Relaxed structures: SnSi

Films of SnSi with (100) faces were cut to different thicknesses. Hydrogen caps every broken bond. Indices refer to the conventional cell of the ordered crystal (Pmma). The in-plane lattice was held at the bulk's, and all atoms relaxed.

The (100) surface of SnSi (Pmma), 4.2 Å film, hydrogen-capped, relaxed in PBEsol (GPAW):
16
Lattice="12.0312 0 0 0 4.1624 0 0 0 17.9901" pbc="T T F"
H 7.26 0 6.398
H 3.576 2.081 6.462
H 9.58 2.081 6.839
H 0.622 0 6.894
Sn 6.324 0 7.844
Sn 4.566 2.081 7.872
Si 11.712 0 8.073
Si 10.476 2.081 8.055
Si 7.839 0 9.917
Si 9.074 2.081 9.935
Sn 1.196 0 10.146
Sn 2.954 2.081 10.118
H 6.897 0 11.096
H 9.971 2.081 11.151
H 3.944 2.081 11.528
H 0.26 0 11.593

The (100) surface of SnSi (Pmma), 6.4 Å film, hydrogen-capped, relaxed in PBEsol (GPAW):
20
Lattice="12.0312 0 0 0 4.1624 0 0 0 20.1121" pbc="T T F"
H 3.744 2.081 6.372
H 7.406 0 6.545
H 0.466 0 6.758
H 9.412 2.081 6.957
Sn 4.633 2.081 7.85
Sn 6.398 0 7.947
Si 11.637 0 7.999
Si 10.413 2.081 8.091
Sn 1.154 0 10.056
Si 7.874 0 10.056
Sn 2.953 2.081 10.056
Si 9.122 2.081 10.056
Si 10.413 2.081 12.021
Si 11.637 0 12.113
Sn 6.398 0 12.165
Sn 4.633 2.081 12.262
H 9.412 2.081 13.155
H 0.466 0 13.354
H 7.406 0 13.567
H 3.744 2.081 13.74

The (100) surface of SnSi (Pmma), 8.5 Å film, hydrogen-capped, relaxed in PBEsol (GPAW):
24
Lattice="12.0312 0 0 0 4.1624 0 0 0 22.2341" pbc="T T F"
H 3.841 2.081 6.29
H 7.493 0 6.561
H 0.341 0 6.755
H 9.321 2.081 7.062
Sn 4.695 2.081 7.79
Sn 6.458 0 7.943
Si 11.565 0 8.031
Si 10.349 2.081 8.172
Sn 1.173 0 10.019
Sn 2.977 2.081 9.969
Si 7.847 0 10.114
Si 9.09 2.081 10.16
Si 11.704 0 12.12
Si 10.461 2.081 12.075
Sn 6.346 0 12.215
Sn 4.543 2.081 12.265
Si 9.202 2.081 14.062
Si 7.986 0 14.203
Sn 1.062 0 14.292
Sn 2.824 2.081 14.445
H 10.23 2.081 15.172
H 7.179 0 15.479
H 0.026 0 15.674
H 3.679 2.081 15.944
